Crystal record: In3Ga2BAs6 (P3m1)

The starting structure is that of GaAs (F-43m), with 1/2 of the Ga replaced by In and 1/6 of the Ga replaced by B in one ordered arrangement.

VASP relaxed the cell in r2SCAN, with PBE PAW potentials (B, Ga_d, As, In_d), a 520 eV cutoff, Gaussian smearing of 0.02 eV. A copy was also relaxed with PBEsol (VASP) and the machine-learned potential PET-OMAD-S.

Computing times, on virtual CPUs of a shared Intel Xeon server
Method | k-points | One run
r2SCAN (VASP) | 8×8×2 | not given
r2SCAN (GPAW) | 8×8×2 | 8.2 min on 8 CPUs
PBEsol (VASP) | 8×8×2 | not given
LAK (VASP) | 8×8×2 | not given
r2SCAN0 (VASP) | 4×4×1 | not given
HSE06 (VASP) | 4×4×1 | not given
PET-OMAD-S | n/a | under 1 s on 1 CPU
One run is the wall time to compute the 12-atom cell from scratch, at fixed geometry with those k-points, plus any analysis of its bands, orbitals and charges, which differs between methods.

A machine-learned potential finds that this structure, once disturbed, distorts and gains at least 36 meV per atom. A review of the runs doubts the band gap from r2SCAN0 (VASP), as the run may have ended in a false, metastable or unconverged electronic or spin state. A review of the runs doubts the band gap from r2SCAN0 (VASP), as the k-mesh, or the interpolation on it, may be too coarse.

Trigonal, P3m1 (No. 156), with a = 4.076 Å, c = 20.151 Å
B 1c (2/3, 1/3, 0.8315)
Ga 1c (2/3, 1/3, 0.3268), 1b (1/3, 2/3, 0.1657)
As 1a (0, 0, 0.8624), 1c (2/3, 1/3, 0.7296), 1b (1/3, 2/3, 0.5488), 1a (0, 0, 0.3666), 1c (2/3, 1/3, 0.2052), 1b (1/3, 2/3, 0.0448)
In 1a (0, 0, 0.9932), 1b (1/3, 2/3, 0.6783), 1a (0, 0, 0.4971)

Formation energy (eV/atom): r2SCAN gives −0.181, PBEsol gives −0.030, PET-OMAD-S gives −0.034
Volume per atom (Å³): r2SCAN gives 24.16, PBEsol gives 23.92, PET-OMAD-S gives 23.92
Bulk modulus (GPa): PET-OMAD-S gives 61

It has no band gap in r2SCAN. r2SCAN0 typically makes a semiconductor's gap 0.7 eV too wide. The hybrid r2SCAN0 in the program VASP disagrees on the band gap, giving 0.53 eV.

At 0 K, PET-OMAD-S finds no imaginary vibration in a supercell of 48 atoms.